Relaxed structures: TaSe2

Sheets with different numbers of (0001) layers were taken from layered TaSe2, stacked as in the bulk. Each sheet stands free in vacuum, and its atoms and in-plane lattice relaxed.

TaSe2 (P63/mmc), relaxed in LDA (VASP):
{"group": "P6_3/mmc", "cell": {"a": 3.398, "c": 12.616}, "sites": [["Se", "4f", "1/3", "2/3", 0.618], ["Ta", "2c", "1/3", "2/3", 0.25]]}

A sheet of TaSe2 (P63/mmc), 1 layer, relaxed in LDA (VASP):
3
Lattice="3.4014 0 0 -1.7007 2.9457 0 0 0 16.3617" pbc="T T F"
Se 0 1.964 6.518
Ta 1.701 0.982 8.181
Se 0 1.964 9.843

A sheet of TaSe2 (P63/mmc), 2 layers, relaxed in PBE+D3(BJ) (our DFT code):
6
Lattice="3.4298 0 0 -1.7149 2.9703 0 0 0 22.7096" pbc="T T F"
Se 0 1.98 6.493
Ta 1.715 0.99 8.18
Se 0 1.98 9.856
Se 1.715 0.99 12.854
Ta 0 1.98 14.53
Se 1.715 0.99 16.216

A sheet of TaSe2 (P63/mmc), 2 layers, relaxed in LDA (VASP):
6
Lattice="3.3988 0 0 -1.6994 2.9435 0 0 0 22.7096" pbc="T T F"
Se 0 1.962 6.527
Ta 1.699 0.981 8.195
Se 0 1.962 9.857
Se 1.699 0.981 12.853
Ta 0 1.962 14.515
Se 1.699 0.981 16.183

A sheet of TaSe2 (P63/mmc), 3 layers, relaxed in PBE+D3(BJ) (our DFT code):
9
Lattice="3.4275 0 0 -1.7137 2.9683 0 0 0 29.0575" pbc="T T F"
Se 0 1.979 6.49
Ta 1.714 0.989 8.179
Se 0 1.979 9.854
Se 1.714 0.989 12.849
Ta 0 1.979 14.529
Se 1.714 0.989 16.208
Se 0 1.979 19.203
Ta 1.714 0.989 20.879
Se 0 1.979 22.567

A sheet of TaSe2 (P63/mmc), 3 layers, relaxed in LDA (VASP):
9
Lattice="3.3979 0 0 -1.6989 2.9427 0 0 0 29.0575" pbc="T T F"
Se 0 1.962 6.535
Ta 1.699 0.981 8.204
Se 0 1.962 9.866
Se 1.699 0.981 12.863
Ta 0 1.962 14.529
Se 1.699 0.981 16.195
Se 0 1.962 19.191
Ta 1.699 0.981 20.853
Se 0 1.962 22.523

A sheet of TaSe2 (P63/mmc), 3 layers, relaxed in optB88-vdW (CP2K):
9
Lattice="3.4804 0 0 -1.7402 3.0141 0 0 0 29.0575" pbc="T T F"
Se 0 2.009 6.267
Ta 1.74 1.005 7.951
Se 0 2.009 9.628
Se 1.74 1.005 12.848
Ta 0 2.009 14.529
Se 1.74 1.005 16.209
Se 0 2.009 19.429
Ta 1.74 1.005 21.107
Se 0 2.009 22.79

A sheet of TaSe2 (P63/mmc), 5 layers, relaxed in PBE+D3(BJ) (our DFT code):
15
Lattice="3.4254 0 0 -1.7127 2.9665 0 0 0 41.7533" pbc="T T F"
Se 0 1.978 6.487
Ta 1.713 0.989 8.176
Se 0 1.978 9.853
Se 1.713 0.989 12.851
Ta 0 1.978 14.532
Se 1.713 0.989 16.211
Se 0 1.978 19.196
Ta 1.713 0.989 20.877
Se 0 1.978 22.557
Se 1.713 0.989 25.542
Ta 0 1.978 27.221
Se 1.713 0.989 28.902
Se 0 1.978 31.901
Ta 1.713 0.989 33.577
Se 0 1.978 35.267

A sheet of TaSe2 (P63/mmc), 5 layers, relaxed in LDA (VASP):
15
Lattice="3.397 0 0 -1.6985 2.9419 0 0 0 41.7533" pbc="T T F"
Se 0 1.961 6.536
Ta 1.698 0.981 8.207
Se 0 1.961 9.869
Se 1.698 0.981 12.868
Ta 0 1.961 14.536
Se 1.698 0.981 16.202
Se 0 1.961 19.21
Ta 1.698 0.981 20.877
Se 0 1.961 22.543
Se 1.698 0.981 25.552
Ta 0 1.961 27.218
Se 1.698 0.981 28.885
Se 0 1.961 31.884
Ta 1.698 0.981 33.546
Se 0 1.961 35.217

A sheet of TaSe2 (P63/mmc), 5 layers, relaxed in optB88-vdW (CP2K):
15
Lattice="3.4804 0 0 -1.7402 3.0141 0 0 0 41.7533" pbc="T T F"
Se 0 2.009 6.018
Ta 1.74 1.005 7.701
Se 0 2.009 9.379
Se 1.74 1.005 12.609
Ta 0 2.009 14.29
Se 1.74 1.005 15.97
Se 0 2.009 19.196
Ta 1.74 1.005 20.877
Se 0 2.009 22.557
Se 1.74 1.005 25.783
Ta 0 2.009 27.463
Se 1.74 1.005 29.144
Se 0 2.009 32.374
Ta 1.74 1.005 34.052
Se 0 2.009 35.735
